Computed properties of SrIn2Ag3 (P6/mmm)

SrIn2Ag3 was modelled from SrMg2Ag3 (P6/mmm) by replacing Mg by In.

Structure relaxed by r2SCAN in our DFT code. Relaxed separately: PBEsol (our DFT code).

Computing times, on virtual CPUs of a shared AMD EPYC server
Method | k-points | One run
r2SCAN (our DFT code) | 7×7×8 | 45 s on 1 CPU
PBEsol (our DFT code) | 7×7×8 | 30 s on 1 CPU
TM (VASP) | 7×7×8 | not given
SCAN (GPAW) | 7×7×8 | not given
HSE06 (our DFT code) | 6×6×7 | 51 s on 6 CPUs
HSEsol (our DFT code) | 6×6×7 | 37 s on 6 CPUs
One run is the wall time to compute the 6-atom cell from scratch, at fixed geometry with those k-points, plus any analysis of its bands, orbitals and charges, which differs between methods.

The plasma energy is the unscreened one, from the bands' slopes on the Fermi surface, which was sampled on a fine grid of its own, and not on the k-mesh. It is not the plasmon's energy, which is shifted by transitions between bands. Among metals that have been measured, Drude fits to optical data mostly come within 10% of such values for simple and noble metals. They are up to about 40% lower for transition metals and their compounds, and lower still for strongly correlated ones. The mean over directions is a root mean square. The resistivity is only the part that phonons cause in a perfect, ordered crystal, by the Boltzmann equation with harmonic phonons and no thermal expansion. In tests, half of 74 compounds measured 1.1 to 2 times r2SCAN's value, or 1.2 to 2.1 times PBEsol's, in part from their defects. A quarter measured more, carbides often several times as much, and a few about a third less than was computed. The mean over directions is the inverse of the mean conductivity, and is near a polycrystal's value.

The crystal is hexagonal (P6/mmm). Its primitive cell in extended XYZ format, in Å:
6
Lattice="5.9589 0 0 -2.9794 5.1605 0 0 0 4.5806" pbc="T T T"
In 0 3.44 0
In 2.979 1.72 0
Sr 0 0 0
Ag 2.979 0 2.29
Ag 1.49 2.58 2.29
Ag -1.49 2.58 2.29

At 0 K, r2SCAN finds no imaginary vibration in a supercell of 72 atoms.

Property | r2SCAN | PBEsol
Formation energy (eV/atom) | −0.257 | −0.246
Volume per atom (Å³) | 23.48 | 22.71
Resistivity from phonons at 300 K (mean over directions), in μΩ cm | 30.2 | 24.9
Drude plasma energy (mean over directions), in eV | 5.10 | 5.03

It has no band gap in r2SCAN. It has none in HSE06 or HSEsol either.